Cd2Mg2STe2Se (Amm2)

Cd2Mg2STe2Se was modelled from Cd2Zn2SSe3 (Amm2; itself made from CdZnSe2 by substitution) by replacing Zn by Mg, then replacing 66.7% of the Se by Te in an ordered pattern.

Our DFT code relaxed the cell in r2SCAN, with our DFT code's soft PAW datasets, plane waves to 500 eV, Gaussian smearing of 0.02 eV. That geometry also served for the hybrid HSE06 (VASP). A copy was also relaxed with PBEsol (our DFT code).

Computing times, on virtual CPUs of a shared Intel Xeon server
Method | k-points | One run
r2SCAN (our DFT code) | 6×4×4 | 2.9 min on 1 CPU
PBEsol (our DFT code) | 6×4×4 | 94 s on 1 CPU
GLLB-SC (GPAW) | 6×4×4 | not given
HSE06 (VASP) | 3×2×2 | not given
One run is the wall time to compute the 8-atom cell from scratch, at fixed geometry with those k-points, plus any analysis of its bands, orbitals and charges, which differs between methods.

Spin-orbit coupling is left out of the properties listed below, though the crystal holds Te. The formation energy's elemental references include the S8 molecule.

data_Cd2Mg2STe2Se
_symmetry_space_group_name_H-M 'Amm2'
_symmetry_Int_Tables_number 38
_cell_length_a 4.398
_cell_length_b 8.83
_cell_length_c 12.298
_cell_angle_alpha 90
_cell_angle_beta 90
_cell_angle_gamma 90
loop_
_atom_site_label
_atom_site_fract_x
_atom_site_fract_y
_atom_site_fract_z
S1 0 0 0.3815
Mg1 0.5 0 0.9896
Mg2 0.5 0 0.4813
Se1 0 0 0.8799
Te1 0.5 0.252 0.1216
Cd1 0 0.2431 0.2623

Cd has 1 S at 2.60, 1 Se at 2.69 and 2 Te at 2.80 Å.

Property | r2SCAN | HSE06 | PBEsol
Band gap (eV) | 1.61 | 1.99 | 1.11
Formation energy (eV/atom) | −0.962 | n/a | −0.751
Volume per atom (Å³) | 29.85 | n/a | 29.26
Mean static permittivity | 8.6 | n/a | n/a
Bulk modulus (GPa) | n/a | n/a | 45
Harmonic-mean electron mass (m_e) | 0.181 | n/a | 0.139

In r2SCAN the gap is direct; the valence edge is mainly Te p.

At 0 K, r2SCAN finds no imaginary vibration at the zone centre. Its r2SCAN energy of mixing from Cd2Mg2SSe3 and Cd2Mg2STe3 in the Amm2 structure is +4 meV/atom.